Magnetic moments of ScZr4Fe5In5 (R3m)

The starting structure is that of ScTi4Ni5Sn5 (R3m), with Ni replaced by Fe, Sn replaced by In, and Ti replaced by Zr.

VASP relaxed the atoms and the lattice in PBE, with PBE PAW potentials (Sc_sv, Fe_pv, Zr_sv, In_d), a 520 eV cutoff, Gaussian smearing of 0.1 eV and 7×7×7 k-points along the computed cell's own vectors. The spins are collinear and spin–orbit coupling is left out, so no moment has an orbital part. An atom's moment is the part within a sphere round it, so the atoms' moments needn't add up to the cell's. In a test, such moments on V to Ni lay typically 0.2 to 0.4 μB from measured ordered moments. In a test, a search of spin orders like the one below ended with antiparallel spins for three in four known antiferromagnets, and with parallel ones for seven in eight ferromagnets.

Computing times, on virtual CPUs of a shared server
Method | k-points | Work | Runs | Total CPU time
PBE (VASP) | 7×7×7 | 1 cell of 15 atoms, relaxed | 11 | 22 h
A total includes any relaxation, mostly from another method's geometry, and further runs for band edges, spin states, other properties or references, whose cells and meshes can differ.

The PBE formation energy is against the pure elements, each relaxed by the same method, and has no fitted corrections. In a test on known compounds, such values lay typically 0.05 eV per atom from measured enthalpies, and over 0.18 in one case of ten.

The crystal is trigonal (R3m). Its 15-atom cell in POSCAR format:
ScZr4Fe5In5
1.0
-2.2096 3.8272 0
2.2096 3.8272 0
-2.2096 -1.2757 -18.1733
Sc Fe Zr In
1 5 4 5
Direct
0.9496 0.1009 0.1513
0.0003 0.9994 0.9991
0.4001 0.1997 0.7996
0.8003 0.3993 0.599
0.2002 0.5996 0.3993
0.5994 0.8011 0.2017
0.3499 0.3002 0.9503
0.7501 0.4997 0.7496
0.1503 0.6993 0.549
0.5501 0.8997 0.3496
0.6496 0.7009 0.0513
0.2501 0.4999 0.2498
0.8501 0.2998 0.4497
0.0498 0.9004 0.8506
0.45 0.1 0.6501

Spin moments in μB, in the same order of atoms:
PBE: −0.17 1.46 −1.56 1.56 −1.47 1.53 −0.28 0.22 −0.25 0.14 −0.05 −0.04 0.02 0.02 −0.03

Property | Method and value
Net spin moment of the 15-atom cell | PBE gives 0.90 μB
Formation energy | PBE gives 0.122 eV/atom
Volume | PBE gives 20.49 Å³ per atom

In PBE the state given has antiparallel spins that don't cancel, and no gap or one of under 0.1 eV. Its spins started with sizes of 3 μB on Fe. The crystal was first relaxed from a start with parallel spins, and two other patterns of signs were then tried at that geometry. The lower lay 35 meV per atom of Fe below the first state, so it was relaxed in its turn and is the one given. The first had antiparallel spins that don't cancel, with a net moment of 4.59 μB for this cell. An order that wasn't tried may lie lower. The relaxation kept the symmetry of the atoms and their starting spins. Any distortions of under 0.02 Å were then averaged out.

As the formation energy is positive, the crystal is unstable against its elements in this method.